Relaxed structures: GeO2

In GeO2, every Ge atom was replaced by C, Ti or Sn. Each began in the structure of GeO2, and the atoms and the lattice relaxed within its symmetry.

TiO2 (C2/c), held on the lattice of GeO2, relaxed in PBE (VASP):
{"group": "C2/c", "cell": {"a": 9.244, "b": 5.064, "c": 9.252, "beta": 113.46}, "sites": [["O", "4c", 0.25, 0.25, 0], ["O", "4e", 0, 0.1005, 0.25], ["O", "8f", 0.1721, 0.2911, 0.6641], ["Ti", "8f", 0.1913, 0.0581, 0.8204]]}
